Relaxed structures: HfZrS4

Biaxial strain was applied to a sheet of HfZrS4 in its plane. Positive strain is tensile. Only the atoms relaxed in the strained cells.

A sheet of HfZrS4, relaxed in PBE (CP2K):
12
Lattice="3.6626 0 0 0 12.6802 0 0 0 15.9334" pbc="T T F"
S 1.831 2.149 6.516
S 0 5.288 6.531
S 1.831 8.421 6.524
S 0 11.615 6.504
Zr 1.831 0.011 7.955
Hf 0 3.181 7.961
Hf 1.831 6.328 7.972
Zr 0 9.498 7.979
S 0 1.089 9.41
S 1.831 4.221 9.402
S 0 7.36 9.418
S 1.831 10.575 9.429

A sheet of HfZrS4, +1.5% biaxial strain in its plane, relaxed in PBEsol (VASP):
12
Lattice="3.6676 0 0 0 12.6954 0 0 0 15.9334" pbc="T T F"
S 1.834 2.147 6.54
S 0 11.63 6.536
S 0 5.296 6.554
S 1.834 8.434 6.552
Zr 1.834 0.01 7.957
Hf 0 3.184 7.959
Hf 1.834 6.337 7.975
Zr 0 9.51 7.977
S 0 1.087 9.381
S 1.834 4.225 9.379
S 0 7.374 9.393
S 1.834 10.586 9.397

A sheet of HfZrS4, +1.5% biaxial strain in its plane, relaxed in PBE (CP2K):
12
Lattice="3.7175 0 0 0 12.8704 0 0 0 15.9334" pbc="T T F"
S 1.859 2.181 6.539
S 0 11.789 6.53
S 0 5.368 6.556
S 1.859 8.546 6.551
Zr 1.859 0.012 7.954
Hf 0 3.229 7.959
Hf 1.859 6.423 7.975
Zr 0 9.64 7.98
S 0 1.106 9.382
S 1.859 4.284 9.377
S 0 7.47 9.395
S 1.859 10.733 9.404

A sheet of HfZrS4, +3% biaxial strain in its plane, relaxed in PBEsol (VASP):
12
Lattice="3.7218 0 0 0 12.883 0 0 0 15.9334" pbc="T T F"
S 1.861 2.179 6.567
S 0 5.373 6.58
S 1.861 8.557 6.578
S 0 11.803 6.564
Zr 1.861 0.011 7.957
Hf 0 3.232 7.959
Hf 1.861 6.429 7.975
Zr 0 9.65 7.976
S 0 1.104 9.355
S 1.861 4.288 9.354
S 0 7.482 9.367
S 1.861 10.742 9.37

A sheet of HfZrS4, +3% biaxial strain in its plane, relaxed in PBE (CP2K):
12
Lattice="3.7725 0 0 0 13.0606 0 0 0 15.9334" pbc="T T F"
S 1.886 2.215 6.565
S 0 5.446 6.581
S 1.886 8.671 6.577
S 0 11.964 6.557
Zr 1.886 0.013 7.953
Hf 0 3.278 7.96
Hf 1.886 6.517 7.974
Zr 0 9.781 7.98
S 0 1.123 9.356
S 1.886 4.348 9.352
S 0 7.58 9.369
S 1.886 10.891 9.377

A sheet of HfZrS4, +6% biaxial strain in its plane, relaxed in r2SCAN (VASP):
12
Lattice="3.885 0 0 0 13.4553 0 0 0 15.9334" pbc="T T F"
S 1.942 2.284 6.632
S 0 5.608 6.646
S 1.942 8.928 6.646
S 0 12.331 6.631
Zr 1.942 0.017 7.955
Hf 0 3.381 7.958
Hf 1.942 6.71 7.976
Zr 0 10.073 7.978
S 0 1.162 9.287
S 1.942 4.482 9.287
S 0 7.806 9.301
S 1.942 11.215 9.302

A sheet of HfZrS4, +6% biaxial strain in its plane, relaxed in PBEsol (VASP):
12
Lattice="3.8302 0 0 0 13.2583 0 0 0 15.9334" pbc="T T F"
S 1.915 2.245 6.62
S 0 5.529 6.634
S 1.915 8.804 6.635
S 0 12.148 6.621
Zr 1.915 0.013 7.956
Hf 0 3.327 7.958
Hf 1.915 6.615 7.975
Zr 0 9.929 7.978
S 0 1.139 9.298
S 1.915 4.414 9.3
S 0 7.698 9.313
S 1.915 11.053 9.313

A sheet of HfZrS4, +6% biaxial strain in its plane, relaxed in PBE (CP2K):
12
Lattice="3.8823 0 0 0 13.441 0 0 0 15.9334" pbc="T T F"
S 1.941 2.281 6.614
S 0 5.606 6.635
S 1.941 8.921 6.635
S 0 12.313 6.612
Zr 1.941 0.016 7.95
Hf 0 3.375 7.955
Hf 1.941 6.705 7.979
Zr 0 10.064 7.983
S 0 1.159 9.298
S 1.941 4.474 9.299
S 0 7.799 9.319
S 1.941 11.207 9.321
